Cubic WRuSi from first principles

WRuSi was modelled from VRuSi (F-43m; itself made from NiSi2 by substitution) by replacing V by W.

How was it computed?
PBEsol: plane-wave DFT, gave the structure
MACE-MPA-0: machine-learned potential, relaxed for itself

Computing times, on virtual CPUs of a shared Intel Xeon (Granite Rapids) server
Method | k-points | One run
PBEsol | 11×11×11 | 15 s on 1 CPU
r2SCAN | 11×11×11 | 12 s on 1 CPU
MACE-MPA-0 | n/a | under 1 s on 1 CPU
One run is the wall time to compute the 3-atom cell from scratch, at fixed geometry with those k-points, plus any analysis of its bands, orbitals and charges, which differs between methods.

The density of states is a broadened average over interpolated bands, and can be 20% or more from the value at the Fermi level itself. The orbitals' densities at the program's own Fermi level add up to more than the PBEsol density of states. Two such values in three are over 10% too low, and some by half.

What does the calculation predict?
Property | PBEsol | MACE-MPA-0
Formation energy (eV/atom) | −0.173 | −0.121
Volume per atom (Å³) | 16.01 | 16.71
Bulk modulus (GPa) | 242 | 269
Density of states at E_F (states/eV per atom) | 0.09 | n/a
Shear modulus (GPa) | 86 | 79
Debye temperature from elasticity (K) | 373 | 362
Highest phonon at Γ (cm⁻¹) | 319 | 266

It has no band gap in PBEsol, and the states at the Fermi level are mainly W d, Ru d and Si p.

What is known of its stability?
At 0 K, PBEsol finds no imaginary vibration in a supercell of 81 atoms.

Where are the atoms?
data_WRuSi
_symmetry_space_group_name_H-M 'F-43m'
_symmetry_Int_Tables_number 216
_cell_length_a 5.77
_cell_length_b 5.77
_cell_length_c 5.77
_cell_angle_alpha 90
_cell_angle_beta 90
_cell_angle_gamma 90
loop_
_atom_site_label
_atom_site_fract_x
_atom_site_fract_y
_atom_site_fract_z
Si1 0.25 0.25 0.25
W1 0.25 0.25 0.75
Ru1 0 0 0